NbReCo2P2 (Pmn21)

This crystal was modelled from WReCo2P2 (Pmn21; itself made from CoWP by substitution) by replacing W by Nb.

VASP relaxed the cell in PBE, with PBE PAW potentials (P, Co, Nb_sv, Re), a 500 eV cutoff, Gaussian smearing of 0.1 eV. A copy was also relaxed with the machine-learned potential PET-OMat-S.

Computing times, on virtual CPUs of a shared server
Method | k-points | One run
PBE (VASP) | 9×6×5 | 2.9 min on 6 CPUs
PET-OMat-S | n/a | under 1 s on 1 CPU
One run is the wall time to compute the 12-atom cell from scratch, at fixed geometry with those k-points, plus any analysis of its bands, orbitals and charges, which differs between methods.

The density of states is a broadened average over interpolated bands, and can be 20% or more from the value at the Fermi level itself. The properties listed below are for a state with no moment on Co. The formation energy's elemental references include orthorhombic P. A review of the runs doubts the density of states, as the average over energy may be far from the value at the Fermi level itself, and can even change the other way.

Orthorhombic, Pmn21 (No. 31), with a = 3.738 Å, b = 5.834 Å, c = 6.783 Å
P 2a (0, 0.489, 0.377), 2a (0, 0.973, 0.118)
Co 2a (0, 0.109, 0.431), 2a (0, 0.607, 0.067)
Nb 2a (0, 0.726, 0.673)
Re 2a (0, 0.213, 0.833)

Property | Method and value
Formation energy (eV/atom) | PBE gives −0.634, PET-OMat-S gives −0.623
Volume per atom (Å³) | PBE gives 12.33, PET-OMat-S gives 12.39
Bulk modulus (GPa) | PET-OMat-S gives 241
Density of states within 0.4 eV of E_F (states/eV per atom) | PBE gives 0.70

It has no band gap in PBE, and the states at the Fermi level are mainly Co d and Re d.

At 0 K, PET-OMat-S finds no imaginary vibration in a supercell of 24 atoms.